Relaxed structures: Mg2Zn4S3Te3

In Mg2Zn4S3Te3, every Zn atom was replaced by Cu, Cd or Hg. Each began in the structure of Mg2Zn4S3Te3, and the atoms and the lattice relaxed within its symmetry.

Mg2Hg4S3Te3 (P3m1), relaxed in PBEsol (VASP):
{"group": "P3m1", "cell": {"a": 4.344, "c": 21.257}, "sites": [["Hg", "1a", 0, 0, 0.0101], ["Hg", "1a", 0, 0, 0.4912], ["Hg", "1c", "2/3", "1/3", 0.339], ["Hg", "1c", "2/3", "1/3", 0.6798], ["Mg", "1b", "1/3", "2/3", 0.1523], ["Mg", "1b", "1/3", "2/3", 0.8232], ["S", "1a", 0, 0, 0.1301], ["S", "1c", "2/3", "1/3", 0.4583], ["S", "1c", "2/3", "1/3", 0.8004], ["Te", "1a", 0, 0, 0.6252], ["Te", "1b", "1/3", "2/3", 0.2848], ["Te", "1b", "1/3", "2/3", 0.9556]]}

Mg2Cd4S3Te3 (P3m1), held on the lattice of Mg2Zn4S3Te3, relaxed in PBEsol (VASP):
{"group": "P3m1", "cell": {"a": 4.128, "c": 20.142}, "sites": [["Cd", "1a", 0, 0, 0.0126], ["Cd", "1a", 0, 0, 0.4897], ["Cd", "1c", "2/3", "1/3", 0.3389], ["Cd", "1c", "2/3", "1/3", 0.6832], ["Mg", "1b", "1/3", "2/3", 0.1481], ["Mg", "1b", "1/3", "2/3", 0.8211], ["S", "1a", 0, 0, 0.1333], ["S", "1c", "2/3", "1/3", 0.4597], ["S", "1c", "2/3", "1/3", 0.8043], ["Te", "1a", 0, 0, 0.6244], ["Te", "1b", "1/3", "2/3", 0.2808], ["Te", "1b", "1/3", "2/3", 0.9537]]}
